Relaxed structures: MnSn2

In MnSn2, a fraction x of the Sn atoms was replaced by Pb. Every composition used one cell of 6 atoms with 4 of these sites, and the atoms and the lattice relaxed.

MnPb2 (I4/mcm), spin-polarized, not the ground state, relaxed in PBEsol (VASP):
{"group": "I4/mcm", "cell": {"a": 6.935, "c": 5.586}, "sites": [["Mn", "4a", 0, 0, 0.25], ["Pb", "8h", 0.1665, 0.3335, 0.5]]}
